Cs3BrI2 (P4/mmm)

The starting structure is that of CsI (Pm-3m), with 1/3 of the I replaced by Br in one ordered arrangement.

Method
PBEsol: plane-wave DFT (GPAW), gave the structure
G0W0@PBE: many-body GW (VASP), at the PBEsol geometry
MACE-MPA-0: machine-learned potential, relaxed for itself
LAK: meta-GGA DFT (VASP), at the PBEsol geometry

Computing times, on virtual CPUs of a shared server
Method | k-points | One run
PBEsol (GPAW) | 6×6×2 | 32 s on 2 CPUs
LAK (VASP) | 6×6×2 | not given
HSE06 (VASP) | 3×3×1 | not given
G0W0@PBE (VASP) | 3×3×1 | not given
MACE-MPA-0 | n/a | under 1 s on 1 CPU
One run is the wall time to compute the 6-atom cell from scratch, at fixed geometry with those k-points, plus any analysis of its bands, orbitals and charges, which differs between methods.

The G0W0@PBE gap is rough, as its k-mesh is coarse. Spin-orbit coupling is left out of the properties listed below, though the crystal holds I. The formation energy's elemental references include the Br2 molecule and the I2 molecule.

Structure
The crystal is tetragonal (P4/mmm). Its primitive cell in fractional coordinates:
a, b, c = 4.422, 4.422, 13.298 Å; α, β, γ = 90°, 90°, 90°
Br 0.5 0.5 0
I 0.5 0.5 0.3283
I 0.5 0.5 0.6717
Cs 0 0 0.8444
Cs 0 0 0.1556
Cs 0 0 0.5

Properties
Band gap (eV): PBEsol gives 3.79, G0W0@PBE gives 5.97, LAK gives 4.48
Formation energy (eV/atom): PBEsol gives −1.778, MACE-MPA-0 gives −1.727
Volume per atom (Å³): PBEsol gives 43.34, MACE-MPA-0 gives 47.95
Bulk modulus (GPa): PBEsol gives 14, MACE-MPA-0 gives 10
Harmonic-mean electron mass (m_e): PBEsol gives 0.285, LAK gives 0.497
Harmonic-mean hole mass (m_e): PBEsol gives 1.03, LAK gives 1.10
Shear modulus (GPa): PBEsol gives 8, MACE-MPA-0 gives 5
Highest TO phonon at Γ (cm⁻¹): PBEsol gives 88, MACE-MPA-0 gives 116

In PBEsol the gap is indirect; the valence edge is mainly I p; the conduction edge is mainly Cs s and I s.

Stability
At 0 K, PBEsol finds no imaginary vibration at the zone centre.